Relaxed structures: Ni6Ge2P

Hydrostatic pressure was applied to Ni6Ge2P. The atoms and the lattice relaxed at each pressure.

Ni6Ge2P (P-62m), at 2 GPa, relaxed in PBEsol (Quantum ESPRESSO):
{"group": "P-62m", "cell": {"a": 6.084, "c": 3.157}, "sites": [["Ge", "2c", "1/3", "2/3", 0], ["Ni", "3f", 0, 0.7479, 0], ["Ni", "3g", 0, 0.3848, 0.5], ["P", "1b", 0, 0, 0.5]]}

Ni6Ge2P (P-62m), at 4 GPa, relaxed in PBEsol (Quantum ESPRESSO):
{"group": "P-62m", "cell": {"a": 6.071, "c": 3.141}, "sites": [["Ge", "2c", "1/3", "2/3", 0], ["Ni", "3f", 0, 0.7476, 0], ["Ni", "3g", 0, 0.385, 0.5], ["P", "1b", 0, 0, 0.5]]}

Ni6Ge2P (P-62m), at 6 GPa, relaxed in PBEsol (Quantum ESPRESSO):
{"group": "P-62m", "cell": {"a": 6.059, "c": 3.126}, "sites": [["Ge", "2c", "1/3", "2/3", 0], ["Ni", "3f", 0, 0.7472, 0], ["Ni", "3g", 0, 0.3852, 0.5], ["P", "1b", 0, 0, 0.5]]}
